Triclinic BeCdZn4S2TeSe3 from first principles

BeCdZn4S2TeSe3 was modelled from MgZn2SSe2 (Imm2; itself made from ZnSe by substitution) by replacing 25% of the Se by Te in an ordered pattern, then replacing Mg by Be, then replacing 50% of the Be by Cd in an ordered pattern.

Method
Our DFT code relaxed the cell in r2SCAN, with our DFT code's soft PAW datasets, plane waves to 500 eV, Gaussian smearing of 0.02 eV. That geometry also served for the hybrid HSE06 (our DFT code).

Computing times, on virtual CPUs of a shared AMD EPYC server
Method | k-points | One run
r2SCAN (our DFT code) | 5×5×5 | 2.9 min on 2 CPUs
r2SCAN+D3(BJ) (our DFT code) | 5×5×5 | 2.7 min on 1 CPU
HSE06 (our DFT code) | 3×3×3 | 89 s on 2 CPUs
revPBE0 (VASP) | 3×3×3 | not given
One run is the wall time to compute the 12-atom cell from scratch, at fixed geometry with those k-points, plus any analysis of its bands, orbitals and charges, which differs between methods.

Spin-orbit coupling is left out of the properties listed below, though the crystal holds Te. The formation energy's elemental references include the S8 molecule.

Structure
The crystal is triclinic (P1). Its primitive cell in fractional coordinates:
a, b, c = 5.674, 5.676, 8.822 Å; α, β, γ = 90.03°, 108.96°, 89.9°
Cd 0.8295 0.4947 0.6577
Be 0.326 0.0038 0.6519
S 0.0309 0.2196 0.5053
S 0.4766 0.7798 0.5086
Zn 0.9871 0.9879 0.9943
Zn 0.503 0.5118 0.9846
Zn 0.6842 0.9899 0.3523
Zn 0.171 0.5105 0.3595
Te 0.3366 0.2599 0.1715
Se 0.8353 0.7419 0.1731
Se 0.635 0.2207 0.822
Se 0.1847 0.7795 0.8193

Properties
Method | Band gap (eV) | Formation energy (eV/atom) | Volume per atom (Å³) | Mean static permittivity
r2SCAN | 1.90 | −0.813 | 22.39 | 9.6
HSE06 | 2.41 | n/a | n/a | n/a

In r2SCAN the gap is direct in this ordered cell; the valence edge is mainly Se p and Te p. LDA in the program Quantum ESPRESSO disagrees on the band gap, giving 1.17 eV. revPBE0 typically makes a semiconductor's gap 0.6 eV too wide. The hybrid revPBE0 in the program VASP disagrees on the band gap, giving 3.13 eV. TM in the program VASP has no result, as its relaxation didn't settle in 14 steps.

Stability
At 0 K, r2SCAN finds no imaginary vibration at the zone centre. Its r2SCAN energy of mixing from Be2Zn4S2TeSe3 and Cd2Zn4S2TeSe3 in the C2 structure is −8 meV/atom.